Relaxed structures: HfZrO4

One point defect at a time was put into HfZrO4: O vacancy (site 3 of 4); Zr interstitial; Hf interstitial. The perfect cell has 24 atoms. Its lattice was held, and the atoms relaxed.

A neutral O vacancy (site 3 of 4) in HfZrO4 (Pc), 24-atom cell, relaxed in PBE:
23
Lattice="-4.275 0 -5.2887 5.1754 5.2269 0 5.1754 -5.2269 0" pbc="T T T"
O -1.473 0.041 -5.175
O 3.73 0.048 -5.158
O 0.445 -2.217 -4.46
O 0.436 3.027 -4.494
Hf 2.159 -1.071 -4.182
Hf 2.146 4.159 -4.192
Zr -0.791 1.548 -3.767
Zr 4.409 1.545 -3.761
O 0.936 0.395 -3.42
O 6.107 0.399 -3.427
O 2.802 2.648 -2.777
O 3.246 -0.099 -2.528
O -1.913 -0.013 -2.521
O 5.133 -3.025 -1.843
O 5.157 2.206 -1.838
Hf 1.671 1.071 -1.55
Hf 6.863 1.067 -1.528
Zr 3.945 -1.533 -1.12
Zr 3.934 3.697 -1.104
O 0.459 -0.387 -0.784
O 5.682 -0.416 -0.79
O 7.526 2.589 -0.18
O 7.506 -2.644 -0.093

A neutral Zr interstitial in HfZrO4 (Pc), 24-atom cell, relaxed in PBE:
25
Lattice="-4.275 0 -5.2887 5.1754 5.2269 0 5.1754 -5.2269 0" pbc="T T T"
O -1.416 0.031 -5.188
O 3.806 0.243 -5.224
O 0.502 -2.174 -4.383
Hf 2.356 -1.075 -4.439
O 0.384 3.102 -4.438
Hf 2.138 4.184 -4.175
Zr -0.735 1.495 -3.771
Zr 4.424 1.583 -3.665
O 0.928 0.35 -3.451
O 6.067 0.4 -3.412
O 2.821 -2.7 -2.816
O 2.728 2.625 -2.822
O -1.928 -0.077 -2.585
O 3.174 -0.149 -2.577
Zr 1.128 -1.522 -2.18
O 5.161 -3.026 -1.852
Hf 6.906 0.994 -1.583
Hf 1.75 1.207 -1.56
O 5.005 1.971 -1.641
Zr 3.962 -1.544 -1.11
Zr 3.878 3.741 -1.063
O 5.717 -0.489 -0.874
O 0.405 -0.178 -0.704
O 7.332 2.742 -0.31
O 7.508 -2.704 -0.101

A neutral Hf interstitial in HfZrO4 (Pc), 24-atom cell, relaxed in PBE:
25
Lattice="-4.275 0 -5.2887 5.1754 5.2269 0 5.1754 -5.2269 0" pbc="T T T"
O 3.971 0.053 -5.286
O 0.337 3.069 -4.504
O 0.377 -2.146 -4.332
Hf 2.21 4.085 -4.252
Hf 2.19 -1.171 -4.245
Zr -0.774 1.457 -3.811
O 1.051 0.438 -3.605
Zr 4.219 1.468 -3.589
O 6.062 0.326 -3.423
O 2.756 -2.702 -2.741
O 3.352 -0.264 -2.671
O 2.729 2.74 -2.688
O -1.824 -0.055 -2.615
O 5.283 -3.07 -1.953
Hf 1.905 1.004 -1.782
O 5.063 2.013 -1.727
Hf 6.909 1.042 -1.539
Zr 3.908 -1.625 -1.07
Zr 3.944 3.65 -1.122
O 0.6 -0.607 -1.011
O 5.795 -0.564 -0.831
Hf 5.159 -3.989 -0.058
O 7.322 -2.814 -0.075
O 2.946 -0.027 -0.005
O 7.349 2.514 -0.033
